Crystal record: Mg2Zn5STe6 (Cm)

Mg2Zn5STe6 was derived from Mg2Cd5STe6 (Cm; itself made from CdTe by substitution) by replacing Cd by Zn.

HSE06: hybrid DFT (VASP), gave the structure
r2SCAN: meta-GGA DFT (VASP), relaxed for itself

Computing times, on virtual CPUs of a shared Intel Xeon server
Method | k-points | One run
HSE06 (VASP) | 3×2×3 | 7.1 min on 16 CPUs
r2SCAN (VASP) | 6×4×6 | 4.9 min on 16 CPUs
mTASK (VASP) | 6×4×6 | 24 min on 8 CPUs
PBE0-1/3 (VASP) | 3×2×3 | 4.2 min on 16 CPUs
One run is the wall time to compute the 14-atom cell from scratch, at fixed geometry with those k-points, plus any analysis of its bands, orbitals and charges, which differs between methods. Semilocal runs correct the energies, forces and stresses of HSE06 (VASP) for a coarse k-mesh, and a single run's time leaves them out.

Spin-orbit coupling is left out of the properties listed below, though the crystal holds Te. The formation energy's elemental references include the S8 molecule. The HSE06 k-mesh is coarse, which can put its gap about 0.1 eV off.

data_Mg2Zn5STe6
_symmetry_space_group_name_H-M 'Cm'
_symmetry_Int_Tables_number 8
_cell_length_a 31.096
_cell_length_b 4.322
_cell_length_c 6.105
_cell_angle_alpha 90
_cell_angle_beta 101.25
_cell_angle_gamma 90
loop_
_atom_site_label
_atom_site_fract_x
_atom_site_fract_y
_atom_site_fract_z
Mg1 0.438 0 0.4511
Mg2 0.712 0 0.7193
S1 0.5023 0 0.7595
Zn1 0.002 0 0.9653
Zn2 0.8586 0 0.8623
Zn3 0.2882 0 0.2924
Zn4 0.1391 0 0.1466
Zn5 0.5629 0 0.5764
Te1 0.933 0 0.1621
Te2 0.3593 0 0.6123
Te3 0.7883 0 0.0439
Te4 0.2135 0 0.4445
Te5 0.6357 0 0.892
Te6 0.0671 0 0.3224

Property | Method and value
Band gap (eV) | HSE06 gives 2.07, r2SCAN gives 1.63
Formation energy (eV/atom) | HSE06 gives −0.753, r2SCAN gives −0.736
Volume per atom (Å³) | HSE06 gives 28.74, r2SCAN gives 28.46

In HSE06 the gap is nearly direct; the conduction edge is mainly Zn s and Te s. PBE0-1/3 typically makes a semiconductor's gap 1.1 eV too wide. The hybrid PBE0-1/3 in the program VASP disagrees on the band gap, giving 3.26 eV. mTASK in the program VASP disagrees on the band gap, giving 2.66 eV.

At 0 K, the machine-learned potential PET-MAD-S 1.6 finds no imaginary vibration in a supercell of 56 atoms.